Relaxed structures: HgZn2Cd2STe4

In HgZn2Cd2STe4, every Cd atom was replaced by Be, Mg or Mn. Each began in the structure of HgZn2Cd2STe4, and the atoms and the lattice relaxed within its symmetry.

HgZn2Cd2STe4 (P1), relaxed in r2SCAN (VASP):
20
Lattice="-4.9514 4.9369 3.1351 -4.9191 -4.9196 -3.1114 4.9212 -4.9268 9.3424" pbc="T T T"
Te -2.094 -3.893 0.062
Te -5.888 -2.151 0.074
S -0.112 0.069 0.119
Cd -8.03 -0.922 1.452
Zn -1.843 0.913 1.463
Zn -3.986 -3.137 1.733
S -4.841 -4.976 3.029
Te -2.842 -1.051 3.044
Te -1.12 -6.906 3.176
Te 0.9 -2.875 3.208
Zn -3.121 -5.793 4.491
Hg -4.897 -0.033 4.658
Zn -0.934 -1.798 4.799
Te -2.073 -3.874 6.081
Cd -1.82 0.921 7.593
Hg -0.045 -4.887 7.82
Cd -4.07 -3.08 7.93
Te -2.906 -0.984 9.345
Te 1.135 -2.812 9.377
Cd -0.898 -1.831 11.088

HgZn2Cd2STe4 (P1), relaxed in PBEsol (VASP):
20
Lattice="-4.9046 4.8927 3.1086 -4.875 -4.8764 -3.0876 4.878 -4.8842 9.2706" pbc="T T T"
Te -2.081 -3.857 0.061
Te -5.834 -2.124 0.068
S -0.105 0.063 0.114
Cd -7.956 -0.916 1.44
Zn -1.822 0.909 1.45
Zn -3.961 -3.103 1.724
S -4.799 -4.929 3.008
Te -2.812 -1.04 3.019
Te -1.107 -6.851 3.152
Te 0.892 -2.853 3.182
Zn -3.094 -5.742 4.459
Hg -4.858 -0.034 4.617
Zn -0.923 -1.779 4.767
Te -2.048 -3.843 6.035
Cd -1.802 0.909 7.533
Hg -0.037 -4.843 7.756
Cd -4.028 -3.06 7.864
Te 1.127 -2.788 9.303
Te -2.876 -0.98 9.269
Cd -0.885 -1.819 11

HgBe2Zn2STe4 (P1), relaxed in PBEsol (VASP):
20
Lattice="-4.5993 4.5938 2.9209 -4.5827 -4.5844 -2.9093 4.5847 -4.5893 8.7327" pbc="T T T"
Te -2.003 -3.552 -0.245
Te -5.698 -1.918 0.163
Be -7.549 -0.79 1.274
Zn -1.627 0.856 1.262
Zn -3.782 -2.92 1.592
Te -2.592 -0.986 2.805
Te -0.945 -6.698 3.049
Zn -2.936 -5.456 4.244
Hg -4.632 0.044 4.406
Zn -0.816 -1.66 4.555
Te -2.059 -3.569 5.799
S -0.115 0.07 5.938
Te -3.464 2.065 5.947
Hg 0.041 -4.633 7.238
Be -1.651 0.833 7.164
Be -3.74 -2.987 7.455
Te -2.548 -1.042 8.572
S -4.504 -4.637 8.65
Te 0.886 -2.597 8.916
Be -0.851 -1.621 10.32

HgMg2Zn2STe4 (P1), relaxed in PBEsol (VASP):
20
Lattice="-4.8779 4.8606 3.0912 -4.8439 -4.8411 -3.0683 4.8488 -4.8477 9.2076" pbc="T T T"
Te -2.061 -3.824 0.018
Te -5.83 -2.112 0.09
S -0.086 0.058 0.086
Mg -7.962 -0.868 1.404
Zn -1.827 0.903 1.439
Zn -3.926 -3.091 1.699
S -4.774 -4.897 2.999
Te -2.8 -1.038 3.001
Te -1.09 -6.84 3.129
Te 0.96 -2.798 3.17
Zn -3.059 -5.718 4.437
Hg -4.828 -0.003 4.622
Zn -0.902 -1.783 4.722
Te -2.069 -3.799 6.009
Mg -1.738 0.881 7.461
Hg -0.045 -4.826 7.687
Mg -4.03 -3.043 7.856
Te -2.833 -0.975 9.18
Te 1.081 -2.767 9.263
Mg -0.902 -1.744 10.958

HgMn2Zn2STe4 (P1), spin-polarized, relaxed in PBEsol (VASP):
20
Lattice="-4.7937 4.7926 3.0287 -4.7943 -4.7918 -3.0309 4.7964 -4.7959 9.096" pbc="T T T"
Te -2.053 -3.781 -0.077
Te -5.809 -2.082 0.117
S -0.067 0.05 0.055
Mn -7.87 -0.877 1.344
Zn -1.797 0.896 1.4
Zn -3.884 -3.069 1.663
Te -2.743 -1.044 2.941
S -4.735 -4.839 2.984
Te -1.052 -6.819 3.103
Te 1.038 -2.743 3.146
Zn -3.026 -5.673 4.396
Hg -4.769 0.016 4.547
Zn -0.873 -1.765 4.668
Te -2.06 -3.75 5.955
Mn -1.669 0.853 7.373
Hg -0.02 -4.808 7.583
Mn -3.946 -3.05 7.735
Te -2.738 -1.011 8.999
Te 1.027 -2.732 9.178
Mn -0.871 -1.724 10.796

HgMg2Zn2STe4 (P1), held on the lattice of HgZn2Cd2STe4, relaxed in r2SCAN (VASP):
20
Lattice="-4.9514 4.9371 3.1355 -4.919 -4.9199 -3.1116 4.921 -4.9265 9.3424" pbc="T T T"
Te -2.095 -3.879 0.01
Te -5.933 -2.142 0.09
S -0.072 0.05 0.072
Mg -8.089 -0.88 1.438
Zn -1.85 0.913 1.457
Zn -3.99 -3.143 1.716
Te -2.843 -1.056 3.045
S -4.862 -4.966 3.059
Te -1.103 -6.954 3.177
Te 0.98 -2.844 3.21
Zn -3.1 -5.81 4.507
Hg -4.909 -0.006 4.687
Zn -0.91 -1.82 4.791
Te -2.102 -3.86 6.106
Mg -1.779 0.894 7.586
Hg -0.037 -4.908 7.798
Mg -4.094 -3.092 7.969
Te -2.872 -1.008 9.309
Te 1.095 -2.814 9.403
Mg -0.921 -1.772 11.114

HgMg2Zn2STe4 (P1), held on the lattice of HgZn2Cd2STe4, relaxed in PBEsol (VASP):
20
Lattice="-4.9047 4.8928 3.1086 -4.8751 -4.8765 -3.0877 4.8781 -4.8843 9.2708" pbc="T T T"
Te -2.074 -3.851 0.024
Te -5.865 -2.125 0.085
S -0.085 0.056 0.085
Mg -8.011 -0.876 1.419
Zn -1.835 0.909 1.449
Zn -3.953 -3.114 1.708
S -4.805 -4.933 3.02
Te -2.819 -1.045 3.023
Te -1.096 -6.888 3.149
Te 0.963 -2.822 3.188
Zn -3.076 -5.762 4.467
Hg -4.859 -0.006 4.652
Zn -0.907 -1.799 4.751
Te -2.077 -3.831 6.05
Mg -1.751 0.882 7.515
Hg -0.042 -4.863 7.737
Mg -4.054 -3.07 7.907
Te -2.849 -0.99 9.242
Te 1.091 -2.793 9.321
Mg -0.906 -1.762 11.031
